Relaxed structures from a DFT study of Au on Ge's site in GeSi (F-43m)

They can include metastable forms and reference structures, such as a clean host or a free molecule. Learned potentials proposed many of the starting structures, and made any amorphous part.

A periodic cell (AuGe26Si27, charge -1), relaxed in r2SCAN:
54
Lattice="-8.3202 0 8.3202 0 8.3202 8.3202 -8.3202 8.3202 0" pbc="T T T"
Ge -11.013 8.316 2.698
Si -6.919 6.942 4.136
Si -9.684 9.712 4.139
Si -4.162 4.165 4.158
Ge -2.793 2.741 5.531
Ge -11.098 5.56 5.544
Ge -8.311 8.313 5.537
Ge -5.55 5.553 5.551
Ge -8.327 13.854 5.552
Si -6.931 4.144 6.933
Si -9.704 6.941 6.938
Si -4.134 6.943 6.92
Si -6.925 9.708 6.927
Si -9.726 12.451 6.916
Si -12.507 9.708 6.957
Au -8.316 0.09 8.327
Ge -8.319 5.538 8.32
Ge -11.104 8.314 8.329
Ge -5.536 8.313 8.312
Ge -8.319 11.089 8.319
Ge -11.079 13.861 8.317
Ge -5.564 13.863 8.317
Ge -13.864 11.112 8.368
Si -9.584 15.19 9.6
Si -9.707 4.145 9.706
Si -12.51 6.943 9.717
Si -6.936 6.94 9.704
Si -15.268 9.695 9.71
Si -9.713 9.711 9.713
Si -4.133 9.708 9.684
Si -12.475 12.496 9.714
Si -6.918 12.458 9.722
Ge -11.094 5.553 11.085
Ge -5.538 5.566 11.102
Ge -8.328 8.314 11.102
Ge -13.877 8.374 11.085
Ge -16.595 11.12 11.103
Ge -11.104 11.096 11.108
Ge -5.531 11.063 11.104
Ge -8.319 13.855 11.091
Si -9.722 6.941 12.499
Si -12.478 9.684 12.484
Si -6.955 9.713 12.501
Si -15.244 12.496 12.486
Si -9.71 12.49 12.482
Si -12.476 15.282 12.483
Ge -5.626 8.316 13.942
Ge -11.081 8.372 13.875
Ge -13.852 11.097 13.86
Ge -8.363 11.11 13.865
Si -9.686 9.686 15.258
Si -12.479 12.493 15.255
Si -15.379 15.191 15.359
Ge -11.089 11.104 16.593

A periodic cell (AuGe26Si27, charge +1), relaxed in r2SCAN:
54
Lattice="-8.3202 0 8.3202 0 8.3202 8.3202 -8.3202 8.3202 0" pbc="T T T"
Ge -2.793 0.082 2.792
Ge -2.75 5.486 2.757
Ge -8.314 5.6 2.775
Ge -8.291 11.051 2.776
Ge -5.455 8.277 2.864
Si -4.16 4.144 4.162
Si -6.913 6.921 4.202
Si -9.69 9.715 4.2
Ge -5.53 0.083 5.526
Ge -11.09 5.559 5.549
Ge -2.85 8.286 5.469
Ge -5.564 5.488 5.571
Ge -8.31 8.31 5.569
Ge -11.075 11.124 5.565
Ge -5.555 11.107 5.559
Si -6.957 4.086 6.948
Si -9.694 6.921 6.949
Si -4.196 6.927 6.917
Si -6.941 9.721 6.943
Si -9.697 12.518 6.944
Si -12.443 9.713 6.95
Au -8.328 0.147 8.313
Ge -8.321 5.505 8.318
Ge -13.872 5.601 8.329
Ge -2.762 5.607 8.309
Ge -11.072 8.312 8.331
Ge -5.568 8.312 8.313
Ge -13.871 11.047 8.344
Ge -8.317 11.125 8.322
Ge -2.779 11.059 8.282
Si -9.689 4.087 9.686
Si -12.439 6.919 9.726
Si -6.952 6.921 9.69
Si -9.697 9.723 9.697
Si -4.192 9.717 9.685
Si -12.478 12.485 9.72
Si -6.941 12.522 9.702
Si -9.705 15.313 9.733
Si -15.158 9.545 9.817
Ge -5.554 5.561 11.085
Ge -8.329 8.314 11.072
Ge -11.083 11.106 11.086
Ge -5.562 11.121 11.076
Si -9.723 6.925 12.443
Si -6.954 9.721 12.445
Si -12.476 9.743 12.485
Si -15.241 12.488 12.486
Si -9.714 12.495 12.47
Si -12.481 15.238 12.479
Ge -8.328 5.603 13.874
Ge -8.363 11.061 13.855
Si -9.8 9.585 15.147
Si -12.484 12.493 15.246
Si -15.234 15.312 15.247

A periodic cell (AuGe26Si27, charge -3), relaxed in r2SCAN:
54
Lattice="-8.3202 0 8.3202 0 8.3202 8.3202 -8.3202 8.3202 0" pbc="T T T"
Si -6.938 6.943 4.115
Si -9.715 9.72 4.14
Si -4.162 4.181 4.158
Ge -8.321 8.319 5.533
Ge -5.557 5.57 5.551
Ge -11.08 11.113 5.56
Si -6.924 4.132 6.924
Si -9.707 6.928 6.931
Si -4.12 6.939 6.938
Si -12.499 9.721 6.926
Si -6.928 9.716 6.929
Si -9.699 12.539 6.942
Ge -8.32 5.519 8.321
Ge -11.105 8.319 8.318
Ge -5.534 8.317 8.322
Ge -8.321 11.108 8.32
Au -8.319 16.62 8.324
Ge -13.881 11.068 8.373
Ge -11.071 13.889 8.389
Si -15.319 9.653 9.641
Si -9.715 4.132 9.716
Si -12.522 6.943 9.7
Si -6.932 6.928 9.71
Si -9.711 9.716 9.714
Si -4.139 9.72 9.714
Si -12.482 12.471 9.684
Si -6.943 12.542 9.695
Si -9.677 15.331 9.679
Ge -11.088 5.57 11.084
Ge -8.318 8.317 11.108
Ge -13.901 8.381 11.058
Ge -16.588 11.065 11.079
Ge -11.108 11.09 11.118
Ge -5.563 11.113 11.075
Ge -13.869 13.831 11.094
Ge -8.387 13.894 11.066
Ge -11.104 16.59 11.105
Si -9.704 6.939 12.522
Si -12.478 9.659 12.483
Si -6.924 9.72 12.5
Si -15.281 12.471 12.478
Si -9.671 12.47 12.487
Si -12.479 15.234 12.483
Ge -13.845 11.09 13.85
Ge -11.059 8.378 13.903
Ge -8.371 11.06 13.887
Ge -11.089 13.826 13.87
Ge -16.574 13.891 13.892
Ge -13.858 16.59 13.859
Si -9.636 9.645 15.323
Si -12.474 12.469 15.286
Si -15.285 15.331 15.284
Ge -11.073 11.063 16.587
Ge -13.892 13.894 16.571

A periodic cell (AuGe26Si27, charge -2, atomic moments summing to 0.5 μB), relaxed in r2SCAN:
54
Lattice="-8.3202 0 8.3202 0 8.3202 8.3202 -8.3202 8.3202 0" pbc="T T T"
Si -6.927 6.94 4.124
Si -9.696 9.713 4.136
Si -4.158 4.169 4.156
Ge -5.549 5.56 5.548
Ge -8.314 8.313 5.534
Ge -11.095 11.08 5.543
Si -6.924 4.138 6.926
Si -9.703 6.932 6.932
Si -4.122 6.938 6.927
Si -12.503 9.711 6.939
Si -6.923 9.709 6.927
Si -9.711 12.489 6.924
Au -8.306 0.044 8.315
Ge -8.316 5.528 8.318
Ge -11.102 8.313 8.32
Ge -5.531 8.312 8.315
Ge -8.317 11.095 8.318
Ge -11.07 13.87 8.348
Ge -13.869 11.09 8.368
Si -9.619 15.253 9.63
Si -9.708 4.138 9.708
Si -12.514 6.941 9.707
Si -6.93 6.932 9.705
Si -15.286 9.678 9.677
Si -9.709 9.709 9.711
Si -4.13 9.71 9.696
Si -12.474 12.482 9.697
Si -6.925 12.494 9.708
Ge -11.088 5.559 11.082
Ge -8.319 8.313 11.103
Ge -13.886 8.375 11.071
Ge -16.59 11.09 11.088
Ge -11.102 11.09 11.11
Ge -5.541 11.081 11.087
Ge -13.858 13.857 11.095
Ge -8.347 13.868 11.076
Ge -11.048 16.607 11.054
Si -9.71 6.938 12.508
Si -12.475 9.67 12.481
Si -6.934 9.712 12.498
Si -15.259 12.481 12.478
Si -9.687 12.478 12.482
Si -12.47 15.26 12.476
Ge -11.067 8.373 13.886
Ge -13.847 11.091 13.853
Ge -8.361 11.084 13.872
Ge -16.611 13.864 13.875
Ge -11.092 13.851 13.864
Ge -13.897 16.605 13.895
Si -9.659 9.669 15.283
Si -12.473 12.477 15.268
Si -15.327 15.249 15.315
Ge -11.076 11.081 16.588
Ge -13.882 13.871 16.605

A periodic cell (AuGe26Si27, atomic moments summing to 0.5 μB), relaxed in r2SCAN:
54
Lattice="-8.3202 0 8.3202 0 8.3202 8.3202 -8.3202 8.3202 0" pbc="T T T"
Ge -2.746 0.041 2.748
Ge -5.545 2.773 2.774
Ge -2.761 5.519 2.762
Ge -8.309 5.564 2.774
Ge -5.506 8.32 2.817
Si -4.159 4.156 4.161
Si -6.914 6.929 4.175
Si -9.688 9.713 4.171
Ge -2.774 2.773 5.547
Ge -11.092 5.557 5.548
Ge -5.575 0.042 5.571
Ge -5.552 5.519 5.564
Ge -8.311 8.312 5.553
Si -6.946 4.12 6.94
Si -9.699 6.932 6.942
Si -4.162 6.934 6.921
Si -6.931 9.711 6.935
Si -9.708 12.48 6.931
Si -12.473 9.711 6.953
Au -8.332 0.129 8.31
Ge -8.319 5.525 8.32
Ge -13.877 5.569 8.327
Ge -2.754 5.573 8.314
Ge -11.09 8.312 8.329
Ge -5.548 8.313 8.314
Ge -13.87 11.079 8.35
Ge -8.318 11.098 8.322
Si -9.699 4.12 9.694
Si -12.472 6.93 9.723
Si -6.941 6.933 9.698
Si -9.707 9.711 9.707
Si -4.164 9.716 9.685
Si -12.475 12.487 9.714
Si -6.929 12.483 9.711
Si -9.642 15.251 9.679
Si -15.207 9.625 9.772
Ge -5.548 5.558 11.092
Ge -8.327 8.313 11.089
Ge -16.61 11.086 11.1
Ge -11.093 11.099 11.095
Si -9.723 6.933 12.471
Si -12.48 9.715 12.48
Si -6.955 9.717 12.472
Si -15.246 12.49 12.488
Si -9.711 12.495 12.471
Si -12.48 15.253 12.481
Ge -11.131 8.328 13.826
Ge -8.329 5.569 13.874
Ge -13.865 11.1 13.869
Ge -8.362 11.093 13.854
Si -9.758 9.654 15.186
Si -12.486 12.494 15.25
Si -15.297 15.251 15.302
Ge -11.099 11.087 16.599

A periodic cell (AuGe63Si64, charge -1), relaxed in r2SCAN:
128
Lattice="-11.0936 0 11.0936 0 11.0936 11.0936 -11.0936 11.0936 0" pbc="T T T"
Ge -13.765 11.096 2.676
Si -9.694 9.716 4.139
Si -12.452 12.491 4.132
Si -4.159 4.159 4.156
Si -6.935 6.934 4.158
Ge -2.77 2.759 5.53
Ge -5.549 5.545 5.546
Ge -13.862 8.331 5.538
Ge -8.324 8.326 5.542
Ge -11.086 11.093 5.531
Si -6.939 4.159 6.934
Si -9.706 6.935 6.929
Si -4.162 6.933 6.932
Si -12.476 9.719 6.926
Si -6.924 9.71 6.924
Si -15.261 12.482 6.93
Si -9.706 12.481 6.927
Si -12.482 15.244 6.919
Ge -5.57 2.757 8.326
Ge -8.326 5.545 8.325
Ge -2.788 5.517 8.307
Ge -13.87 5.567 8.318
Ge -16.652 8.331 8.325
Ge -11.093 8.326 8.315
Ge -5.539 8.328 8.324
Ge -13.873 11.093 8.317
Ge -8.313 11.095 8.312
Ge -11.093 13.866 8.317
Ge -11.108 19.388 8.313
Si -9.713 4.146 9.709
Si -12.476 6.945 9.712
Si -6.93 6.937 9.704
Si -15.265 9.719 9.713
Si -9.704 9.713 9.702
Si -4.132 9.717 9.694
Si -18.064 12.487 9.736
Si -12.484 12.48 9.703
Si -6.927 12.482 9.704
Si -15.27 15.242 9.705
Si -9.707 15.256 9.706
Si -12.5 17.996 9.687
Au -11.092 0.101 11.094
Ge -11.094 5.543 11.093
Ge -5.541 5.553 11.095
Ge -13.874 8.326 11.094
Ge -8.315 8.327 11.092
Ge -16.66 11.093 11.103
Ge -11.095 11.095 11.092
Ge -5.529 11.093 11.082
Ge -19.418 13.891 11.14
Ge -13.872 13.865 11.094
Ge -8.317 13.866 11.091
Ge -11.094 16.642 11.093
Ge -13.853 19.401 11.087
Ge -8.336 19.402 11.095
Si -4.126 12.486 12.449
Si -12.351 20.724 12.377
Si -12.476 4.147 12.475
Si -15.26 6.936 12.481
Si -9.712 6.945 12.473
Si -18.06 9.719 12.49
Si -12.484 9.711 12.482
Si -6.924 9.72 12.473
Si -20.806 12.488 12.503
Si -15.262 12.481 12.481
Si -9.706 12.481 12.481
Si -6.919 15.244 12.479
Si -18.021 15.277 12.484
Si -12.482 15.256 12.479
Si -15.253 18.03 12.474
Si -9.69 18 12.496
Ge -13.864 5.545 13.859
Ge -8.317 5.57 13.869
Ge -16.652 8.329 13.859
Ge -11.094 8.326 13.871
Ge -5.535 8.333 13.86
Ge -19.41 11.146 13.877
Ge -13.874 11.094 13.871
Ge -8.317 11.092 13.868
Ge -22.144 13.904 13.88
Ge -16.646 13.873 13.87
Ge -11.096 13.866 13.868
Ge -5.527 13.851 13.859
Ge -13.868 16.648 13.867
Ge -8.309 16.613 13.876
Ge -11.083 19.39 13.871
Si -15.209 20.814 15.211
Si -12.483 6.935 15.254
Si -15.266 9.71 15.259
Si -9.713 9.719 15.26
Si -18.017 12.479 15.265
Si -12.483 12.481 15.258
Si -6.93 12.481 15.253
Si -9.708 15.245 15.265
Si -20.794 15.284 15.267
Si -15.255 15.257 15.253
Si -18.022 18.048 15.255
Si -12.476 18.024 15.258
Ge -11.092 5.553 16.646
Ge -13.867 8.324 16.641
Ge -8.325 8.331 16.648
Ge -16.641 11.115 16.639
Ge -5.548 11.092 16.639
Ge -19.41 13.874 16.638
Ge -13.871 13.874 16.644
Ge -11.098 16.647 16.633
Ge -16.64 16.653 16.64
Ge -11.104 11.093 16.654
Ge -8.325 13.852 16.653
Si -12.497 9.714 18.044
Si -15.264 12.478 18.015
Si -18.026 15.257 18.028
Si -12.486 15.281 18.014
Si -20.806 18.024 18.02
Si -15.257 18.046 18.026
Si -9.736 12.49 18.052
Si -18.072 20.813 18.069
Ge -13.873 11.143 19.401
Ge -16.633 13.873 19.41
Ge -11.138 13.899 19.401
Ge -19.414 16.648 19.412
Ge -8.423 11.095 19.509
Si -12.477 12.484 20.779
Si -15.259 15.276 20.797
Si -18.029 18.029 20.806
Si -20.933 20.723 20.899
Ge -13.863 13.887 22.139
Ge -16.647 16.647 22.182

A periodic cell (AuGe63Si64, charge +1), relaxed in r2SCAN:
128
Lattice="-11.0936 0 11.0936 0 11.0936 11.0936 -11.0936 11.0936 0" pbc="T T T"
Ge -2.778 0.051 2.779
Ge -2.76 5.508 2.76
Ge -8.323 5.559 2.769
Ge -5.527 8.3 2.779
Ge -11.08 8.365 2.765
Ge -11.069 13.819 2.763
Ge -8.228 11.073 2.866
Si -4.159 4.146 4.158
Si -6.929 6.926 4.163
Si -9.685 9.701 4.192
Si -12.467 12.483 4.185
Ge -5.547 0.028 5.545
Ge -5.546 5.536 5.546
Ge 0 5.55 5.549
Ge -11.095 5.551 5.542
Ge -13.864 8.33 5.549
Ge -2.778 8.3 5.527
Ge -5.547 11.086 5.545
Ge -8.311 8.299 5.568
Ge -11.082 11.089 5.564
Ge -13.865 13.874 5.56
Si -6.935 4.147 6.933
Si -9.706 6.911 6.945
Si -4.163 6.926 6.929
Si -12.472 9.702 6.943
Si -6.935 9.707 6.938
Si -15.242 12.474 6.946
Si -9.702 12.488 6.942
Si -12.477 15.261 6.94
Ge -2.864 11.084 8.225
Ge -8.315 0.051 8.31
Ge -8.332 5.508 8.332
Ge -2.768 5.56 8.323
Ge -16.637 8.331 8.321
Ge -11.089 8.307 8.325
Ge -5.562 8.301 8.316
Ge -13.856 11.087 8.33
Ge -8.324 11.092 8.323
Ge -16.629 13.874 8.322
Ge -11.09 13.876 8.325
Si -9.729 4.105 9.72
Si -12.478 6.919 9.708
Si -6.947 6.914 9.706
Si -15.244 9.702 9.713
Si -9.709 9.701 9.707
Si -4.184 9.71 9.686
Si -18.005 12.481 9.719
Si -12.476 12.486 9.709
Si -6.942 12.488 9.701
Si -15.246 15.261 9.708
Si -9.704 15.268 9.705
Si -12.474 18.044 9.71
Au -11.104 0.133 11.082
Ge -11.094 5.525 11.092
Ge -5.544 5.549 11.091
Ge -16.643 5.551 11.092
Ge -13.861 8.307 11.096
Ge -8.327 8.308 11.089
Ge -19.429 8.37 11.105
Ge -2.746 8.381 11.077
Ge -16.623 11.09 11.103
Ge -11.093 11.093 11.092
Ge -5.563 11.091 11.083
Ge -19.434 13.811 11.114
Ge -2.767 13.827 11.059
Ge -13.86 13.876 11.094
Ge -8.324 13.876 11.091
Ge -11.091 16.654 11.094
Si -12.464 4.105 12.459
Si -15.241 6.912 12.479
Si -9.711 6.919 12.475
Si -17.997 9.703 12.498
Si -12.479 9.702 12.476
Si -6.943 9.703 12.47
Si -15.244 12.488 12.482
Si -9.711 12.487 12.475
Si -4.178 12.484 12.461
Si -18.031 15.235 12.489
Si -12.481 15.269 12.48
Si -6.939 15.262 12.476
Si -9.709 18.044 12.478
Si -15.244 18.05 12.479
Si -12.463 20.86 12.493
Si -20.72 12.333 12.574
Ge -11.097 8.309 13.859
Ge -5.55 8.33 13.862
Ge -13.863 11.092 13.861
Ge -8.33 11.088 13.854
Ge -16.631 13.87 13.873
Ge -11.095 13.877 13.86
Ge -5.556 13.873 13.861
Ge -19.414 16.632 13.864
Ge -13.862 16.667 13.862
Si -12.479 6.913 15.238
Si -15.249 9.707 15.249
Si -9.715 9.703 15.241
Si -12.484 12.488 15.241
Si -6.946 12.476 15.238
Si -15.25 15.271 15.248
Si -9.71 15.263 15.246
Si -18.03 18.025 15.247
Si -17.984 12.49 15.296
Si -20.79 15.241 15.255
Si -12.478 18.045 15.25
Si -15.254 20.791 15.252
Ge -8.322 8.33 16.632
Ge -11.103 11.092 16.621
Ge -19.405 13.871 16.649
Ge -13.875 13.871 16.627
Ge -8.323 13.874 16.626
Ge -16.641 16.654 16.638
Si -12.5 9.708 17.997
Si -15.297 12.491 17.98
Si -9.723 12.487 18.003
Si -12.491 15.249 18.015
Si -18.029 15.271 18.03
Si -20.8 18.048 18.031
Si -15.251 18.027 18.028
Si -18.027 20.791 18.024
Ge -11.107 8.375 19.429
Ge -11.128 13.834 19.41
Ge -16.649 13.87 19.404
Ge -13.869 16.634 19.41
Ge -19.417 16.667 19.417
Si -12.565 12.364 20.7
Si -15.258 15.245 20.788
Si -18.03 18.046 20.8
Si -20.797 20.86 20.804

A periodic cell (AuGe63Si64, charge -2, atomic moments summing to 0.5 μB), relaxed in r2SCAN:
128
Lattice="-11.0936 0 11.0936 0 11.0936 11.0936 -11.0936 11.0936 0" pbc="T T T"
Si -9.704 9.716 4.128
Si -12.466 12.486 4.128
Si -4.158 4.162 4.157
Si -6.937 6.94 4.157
Ge -5.548 5.55 5.545
Ge -8.329 8.333 5.538
Ge -11.091 11.092 5.528
Ge -13.86 13.855 5.534
Si -6.937 4.162 6.935
Si -9.705 6.933 6.926
Si -4.16 6.939 6.934
Si -12.477 9.714 6.926
Si -6.926 9.711 6.925
Si -15.258 12.487 6.931
Si -9.71 12.479 6.926
Si -12.483 15.254 6.923
Ge -8.329 5.543 8.329
Ge -13.868 5.55 8.319
Ge -11.095 8.32 8.316
Ge -5.538 8.333 8.328
Ge -13.87 11.093 8.318
Ge -8.316 11.095 8.316
Ge -16.658 13.855 8.329
Ge -11.093 13.869 8.317
Ge -13.869 16.632 8.318
Si -9.709 4.137 9.709
Si -12.476 6.934 9.712
Si -6.927 6.934 9.704
Si -15.262 9.715 9.711
Si -9.705 9.708 9.704
Si -4.127 9.715 9.704
Si -18.063 12.484 9.722
Si -12.483 12.484 9.706
Si -6.926 12.479 9.709
Si -15.265 15.253 9.704
Si -9.71 15.261 9.71
Si -12.489 18.032 9.698
Au -11.091 0.059 11.094
Ge -11.094 5.532 11.094
Ge -13.872 8.32 11.093
Ge -8.316 8.32 11.095
Ge -16.661 11.092 11.096
Ge -11.094 11.093 11.094
Ge -5.527 11.093 11.09
Ge -19.418 13.876 11.142
Ge -13.872 13.869 11.095
Ge -8.317 13.869 11.092
Ge -16.637 16.643 11.102
Ge -11.094 16.654 11.094
Ge -13.856 19.409 11.116
Si -12.401 20.781 12.409
Si -12.479 4.138 12.478
Si -15.262 6.934 12.481
Si -9.712 6.934 12.475
Si -18.063 9.716 12.482
Si -12.483 9.708 12.483
Si -6.926 9.715 12.475
Si -20.82 12.474 12.473
Si -15.262 12.479 12.477
Si -9.706 12.484 12.482
Si -4.125 12.484 12.465
Si -18.022 15.268 12.477
Si -12.479 15.26 12.477
Si -6.924 15.255 12.481
Si -15.256 18.026 12.472
Si -9.7 18.035 12.487
Ge -13.814 22.16 13.816
Ge -13.861 5.543 13.858
Ge -8.318 5.553 13.87
Ge -16.652 8.333 13.857
Ge -11.093 8.319 13.871
Ge -19.421 11.145 13.862
Ge -13.872 11.095 13.871
Ge -8.317 11.093 13.869
Ge -22.142 13.881 13.869
Ge -16.648 13.868 13.87
Ge -11.096 13.869 13.871
Ge -5.531 13.856 13.857
Ge -13.869 16.644 13.87
Ge -8.321 16.633 13.866
Ge -16.634 19.415 13.865
Ge -11.115 19.407 13.861
Si -15.236 20.812 15.236
Si -12.483 6.933 15.259
Si -15.264 9.711 15.26
Si -9.711 9.715 15.261
Si -18.023 12.47 15.259
Si -12.478 12.478 15.261
Si -6.93 12.486 15.254
Si -15.251 15.249 15.252
Si -20.805 15.27 15.261
Si -9.706 15.255 15.263
Si -18.025 18.035 15.254
Si -12.471 18.024 15.257
Ge -13.861 8.331 16.647
Ge -16.64 11.115 16.64
Ge -19.412 13.867 16.633
Ge -13.868 13.867 16.649
Ge -22.178 16.643 16.644
Ge -16.64 16.639 16.641
Ge -11.104 16.643 16.637
Ge -19.415 19.414 16.646
Ge -13.865 19.413 16.634
Ge -16.64 22.185 16.64
Ge -11.096 11.093 16.659
Ge -8.328 13.856 16.652
Si -15.258 12.469 18.023
Si -18.029 15.248 18.03
Si -12.475 15.268 18.021
Si -20.808 18.024 18.022
Si -15.253 18.034 18.027
Si -18.045 20.812 18.044
Si -12.485 9.714 18.056
Si -9.72 12.486 18.058
Ge -13.861 11.143 19.417
Ge -16.632 13.867 19.412
Ge -11.139 13.877 19.413
Ge -19.411 16.644 19.412
Ge -22.168 19.404 19.416
Ge -16.646 19.413 19.415
Ge -19.467 22.159 19.465
Si -12.462 12.47 20.81
Si -15.258 15.266 20.806
Si -18.025 18.026 20.809
Si -20.883 20.779 20.868
Ge -13.862 13.874 22.139
Ge -16.644 16.643 22.176
Ge -19.426 19.411 22.161

A periodic cell (AuGe63Si64, atomic moments summing to 0.5 μB), relaxed in r2SCAN:
128
Lattice="-11.0936 0 11.0936 0 11.0936 11.0936 -11.0936 11.0936 0" pbc="T T T"
Ge -8.335 8.34 0.011
Ge -2.723 0.029 2.727
Ge -8.316 5.537 2.777
Ge -2.765 5.526 2.761
Ge -11.081 8.33 2.774
Ge -5.541 8.314 2.774
Si -4.158 4.155 4.158
Si -6.933 6.93 4.161
Si -9.691 9.707 4.171
Si -12.462 12.489 4.162
Ge -5.548 0.015 5.546
Ge -5.547 5.542 5.546
Ge -13.865 8.331 5.542
Ge -2.776 8.313 5.538
Ge -11.086 11.092 5.55
Ge -13.866 13.866 5.547
Ge -8.317 8.312 5.558
Si -6.936 4.155 6.935
Si -9.708 6.923 6.939
Si -4.161 6.93 6.932
Si -12.476 9.71 6.934
Si -6.93 9.71 6.933
Si -15.251 12.479 6.939
Si -9.705 12.486 6.935
Si -12.479 15.254 6.931
Ge -8.331 5.526 8.33
Ge -2.777 5.539 8.318
Ge -13.871 5.557 8.316
Ge -16.648 8.332 8.323
Ge -11.092 8.318 8.32
Ge -5.551 8.315 8.321
Ge -0.014 8.34 8.329
Ge -13.866 11.09 8.323
Ge -8.32 11.094 8.32
Ge -16.644 13.864 8.324
Ge -11.092 13.871 8.322
Ge -8.372 0.029 8.366
Si -9.724 4.127 9.715
Si -12.478 6.934 9.709
Si -6.94 6.926 9.706
Si -15.255 9.71 9.712
Si -9.707 9.707 9.707
Si -4.16 9.715 9.691
Si -18.032 12.485 9.727
Si -12.481 12.483 9.706
Si -6.936 12.486 9.704
Si -15.258 15.253 9.709
Si -9.706 15.263 9.705
Si -12.486 18.022 9.7
Au -11.106 0.132 11.081
Ge -11.095 5.537 11.092
Ge -5.542 5.553 11.094
Ge -13.868 8.319 11.095
Ge -8.321 8.318 11.092
Ge -2.748 8.349 11.082
Ge -16.64 11.092 11.101
Ge -11.094 11.095 11.093
Ge -5.547 11.093 11.084
Ge -19.426 13.85 11.125
Ge -13.865 13.871 11.095
Ge -8.322 13.872 11.092
Ge -11.092 16.648 11.094
Si -12.403 20.797 12.441
Si -12.47 4.126 12.465
Si -15.251 6.925 12.479
Si -9.711 6.933 12.475
Si -18.024 9.711 12.495
Si -12.48 9.707 12.479
Si -6.934 9.711 12.473
Si -20.757 12.407 12.544
Si -15.253 12.486 12.482
Si -9.708 12.484 12.479
Si -4.153 12.487 12.456
Si -18.028 15.258 12.486
Si -12.482 15.263 12.48
Si -6.929 15.254 12.477
Si -15.247 18.043 12.475
Si -9.699 18.021 12.489
Ge -8.319 5.556 13.869
Ge -11.095 8.318 13.865
Ge -5.542 8.333 13.861
Ge -19.362 11.103 13.923
Ge -13.868 11.094 13.866
Ge -8.324 11.091 13.862
Ge -22.155 13.859 13.866
Ge -16.639 13.874 13.87
Ge -11.095 13.872 13.864
Ge -5.542 13.863 13.861
Ge -13.865 16.659 13.864
Si -12.482 6.925 15.246
Si -12.483 12.486 15.249
Si -6.938 12.479 15.246
Si -15.232 20.805 15.232
Si -15.257 9.71 15.254
Si -9.713 9.711 15.251
Si -18.002 12.488 15.28
Si -20.794 15.263 15.259
Si -15.253 15.266 15.25
Si -9.71 15.255 15.257
Si -18.026 18.039 15.252
Si -12.477 18.035 15.255
Ge -11.093 5.553 16.644
Ge -8.325 8.332 16.643
Ge -16.643 11.101 16.638
Ge -11.101 11.093 16.637
Ge -19.41 13.874 16.644
Ge -13.872 13.874 16.634
Ge -8.322 13.865 16.64
Ge -11.098 16.647 16.634
Ge -16.642 16.655 16.639
Si -12.497 9.713 18.019
Si -15.283 12.488 17.996
Si -9.73 12.491 18.027
Si -18.029 15.267 18.028
Si -12.489 15.269 18.014
Si -20.805 18.039 18.028
Si -15.256 18.039 18.026
Si -18.051 20.806 18.047
Ge -13.921 11.112 19.355
Ge -16.644 13.874 19.408
Ge -11.136 13.87 19.402
Ge -19.416 16.659 19.415
Si -12.531 12.433 20.73
Si -15.261 15.264 20.792
Si -18.031 18.04 20.804
Si -20.86 20.796 20.858
Ge -13.867 13.861 22.144
Ge -16.647 16.647 22.182
